Relaxed structures: AgCu2Ge

In AgCu2Ge at 6 GPa, every Ge atom was replaced by Al, In or Pt. Each began in the structure of AgCu2Ge, and the atoms and the lattice relaxed at 6 GPa within its symmetry.

AgCu2Ge (F-43m), at 6 GPa, relaxed in WC (GPAW):
{"group": "F-43m", "cell": {"a": 6.009}, "sites": [["Ag", "4d", 0.25, 0.25, 0.75], ["Cu", "4b", 0, 0, 0.5], ["Cu", "4c", 0.25, 0.25, 0.25], ["Ge", "4a", 0, 0, 0]]}

AgCu2Ge (F-43m), at 6 GPa, relaxed in MS2 (GPAW):
{"group": "F-43m", "cell": {"a": 5.983}, "sites": [["Ag", "4d", 0.25, 0.25, 0.75], ["Cu", "4b", 0, 0, 0.5], ["Cu", "4c", 0.25, 0.25, 0.25], ["Ge", "4a", 0, 0, 0]]}

AgCu2Al (F-43m), at 6 GPa, relaxed in r2SCAN (VASP):
{"group": "F-43m", "cell": {"a": 5.942}, "sites": [["Ag", "4d", 0.25, 0.25, 0.75], ["Al", "4a", 0, 0, 0], ["Cu", "4b", 0, 0, 0.5], ["Cu", "4c", 0.25, 0.25, 0.25]]}

AgCu2Al (F-43m), at 6 GPa, relaxed in PBEsol (VASP):
{"group": "F-43m", "cell": {"a": 5.919}, "sites": [["Ag", "4d", 0.25, 0.25, 0.75], ["Al", "4a", 0, 0, 0], ["Cu", "4b", 0, 0, 0.5], ["Cu", "4c", 0.25, 0.25, 0.25]]}

AgCu2Al (F-43m), at 6 GPa, relaxed in WC (GPAW):
{"group": "F-43m", "cell": {"a": 5.937}, "sites": [["Ag", "4d", 0.25, 0.25, 0.75], ["Al", "4a", 0, 0, 0], ["Cu", "4b", 0, 0, 0.5], ["Cu", "4c", 0.25, 0.25, 0.25]]}

AgCu2Al (F-43m), at 6 GPa, relaxed in MS2 (GPAW):
{"group": "F-43m", "cell": {"a": 5.924}, "sites": [["Ag", "4d", 0.25, 0.25, 0.75], ["Al", "4a", 0, 0, 0], ["Cu", "4b", 0, 0, 0.5], ["Cu", "4c", 0.25, 0.25, 0.25]]}

AgCu2In (F-43m), at 6 GPa, relaxed in WC (GPAW):
{"group": "F-43m", "cell": {"a": 6.156}, "sites": [["Ag", "4d", 0.25, 0.25, 0.75], ["Cu", "4b", 0, 0, 0.5], ["Cu", "4c", 0.25, 0.25, 0.25], ["In", "4a", 0, 0, 0]]}

AgCu2In (F-43m), at 6 GPa, relaxed in MS2 (GPAW):
{"group": "F-43m", "cell": {"a": 6.141}, "sites": [["Ag", "4d", 0.25, 0.25, 0.75], ["Cu", "4b", 0, 0, 0.5], ["Cu", "4c", 0.25, 0.25, 0.25], ["In", "4a", 0, 0, 0]]}

AgCu2Pt (F-43m), at 6 GPa, relaxed in r2SCAN (VASP):
{"group": "F-43m", "cell": {"a": 6.028}, "sites": [["Ag", "4d", 0.25, 0.25, 0.75], ["Cu", "4b", 0, 0, 0.5], ["Cu", "4c", 0.25, 0.25, 0.25], ["Pt", "4a", 0, 0, 0]]}

AgCu2Pt (F-43m), at 6 GPa, relaxed in PBEsol (VASP):
{"group": "F-43m", "cell": {"a": 5.987}, "sites": [["Ag", "4d", 0.25, 0.25, 0.75], ["Cu", "4b", 0, 0, 0.5], ["Cu", "4c", 0.25, 0.25, 0.25], ["Pt", "4a", 0, 0, 0]]}

AgCu2Pt (F-43m), at 6 GPa, relaxed in WC (GPAW):
{"group": "F-43m", "cell": {"a": 6.007}, "sites": [["Ag", "4d", 0.25, 0.25, 0.75], ["Cu", "4b", 0, 0, 0.5], ["Cu", "4c", 0.25, 0.25, 0.25], ["Pt", "4a", 0, 0, 0]]}

AgCu2Pt (F-43m), at 6 GPa, relaxed in MS2 (GPAW):
{"group": "F-43m", "cell": {"a": 5.985}, "sites": [["Ag", "4d", 0.25, 0.25, 0.75], ["Cu", "4b", 0, 0, 0.5], ["Cu", "4c", 0.25, 0.25, 0.25], ["Pt", "4a", 0, 0, 0]]}
